ZrTi5Te4 (Cmmm)

This crystal was derived from Zr3Te2 (I4/mmm) by replacing 83.3% of the Zr by Ti in an ordered pattern.

r2SCAN+D3(BJ): meta-GGA DFT (our DFT code), gave the structure
rVV10: plane-wave DFT (our DFT code), relaxed for itself
BEEF-vdW: plane-wave DFT (VASP), relaxed for itself

Computing times, on virtual CPUs of a shared AMD EPYC server
Method | k-points | One run
r2SCAN+D3(BJ) (our DFT code) | 6×6×6 | 75 s on 1 CPU
rVV10 (our DFT code) | 6×6×6 | 56 s on 1 CPU
BEEF-vdW (VASP) | 6×6×6 | not given
r2SCAN+D3(BJ)-ATM (our DFT code) | 6×6×6 | 74 s on 1 CPU
One run is the wall time to compute the 10-atom cell from scratch, at fixed geometry with those k-points, plus any analysis of its bands, orbitals and charges, which differs between methods.

BEEF-vdW is a GGA with nonlocal correlation for dispersion forces, fitted with surface chemistry in mind. The density of states is a broadened average over interpolated bands, and can be 20% or more from the value at the Fermi level itself.

Method | Formation energy (eV/atom) | Volume per atom (Å³) | Bulk modulus (GPa) | Density of states within 0.4 eV of E_F (states/eV per atom)
r2SCAN+D3(BJ) | −0.655 | 22.21 | n/a | 0.69
rVV10 | −0.497 | 23.20 | 50 | 0.87
BEEF-vdW | −0.537 | 23.33 | n/a | 0.86

It has no band gap in r2SCAN+D3(BJ), and the states at the Fermi level are mainly Ti d.

At 0 K, r2SCAN+D3(BJ) finds no imaginary vibration at the zone centre. Its r2SCAN+D3(BJ) energy of mixing from Zr3Te2 and Ti3Te2 in the I4/mmm structure is +22 meV/atom.

The crystal is orthorhombic (Cmmm). Its primitive cell in JSON:
{"lattice_angstrom": [[-3.5268, 3.5268, 0.0], [-3.5276, -3.5276, 0.0], [1.7638, 1.7638, 8.9257]], "species": ["Ti", "Ti", "Ti", "Ti", "Ti", "Zr", "Te", "Te", "Te", "Te"], "fractional": [[0.0, 0.0, 0.0], [0.0, 0.4088, 0.8176], [0.5, 0.909, 0.8181], [0.5, 0.091, 0.1819], [0.0, 0.5912, 0.1824], [0.5, 0.5, 0.0], [0.0, 0.1598, 0.3196], [0.5, 0.6646, 0.3292], [0.5, 0.3354, 0.6708], [0.0, 0.8402, 0.6804]]}